Monoclinic Ru3Al2Cu from first principles

This crystal was derived from Ru3Co2Cu (Pm; itself made from Co by substitution) by replacing Co by Al.

We optimised the atoms and lattice with plane-wave PBE in VASP, keeping the symmetry. For comparison we relaxed it with the machine-learned potential MACE-MPA-0.

Computing times, on virtual CPUs of a shared server
Method | k-points | One run
PBE (VASP) | 8×14×6 | 3.2 min on 2 CPUs
rSCAN (VASP) | 8×14×6 | 4.5 min on 6 CPUs
MACE-MPA-0 | n/a | under 1 s on 1 CPU
One run is the wall time to compute the 6-atom cell from scratch, at fixed geometry with those k-points, plus any analysis of its bands, orbitals and charges, which differs between methods.

The density of states is a broadened average over interpolated bands, and can be 20% or more from the value at the Fermi level itself.

Property | PBE | MACE-MPA-0
Formation energy (eV/atom) | −0.180 | −0.214
Volume per atom (Å³) | 13.70 | 13.62
Bulk modulus (GPa) | n/a | 195
Density of states at E_F (states/eV per atom) | 1.02 | n/a

It has no band gap in PBE, and the states at the Fermi level are mainly Ru d.

At 0 K, MACE-MPA-0 finds no imaginary vibration in a supercell of 24 atoms.

The crystal is monoclinic (Pm). Its primitive cell in JSON:
{"lattice_angstrom": [[0.0, -0.3815, 4.4032], [-2.8227, 0.0, 0.0], [0.0, -6.6602, 0.5248]], "species": ["Al", "Al", "Cu", "Ru", "Ru", "Ru"], "fractional": [[0.9679, 0.0, 0.012], [0.2824, 0.5, 0.6553], [0.7466, 0.5, 0.3346], [0.4721, 0.5, 0.9989], [0.7844, 0.0, 0.6672], [0.2466, 0.0, 0.332]]}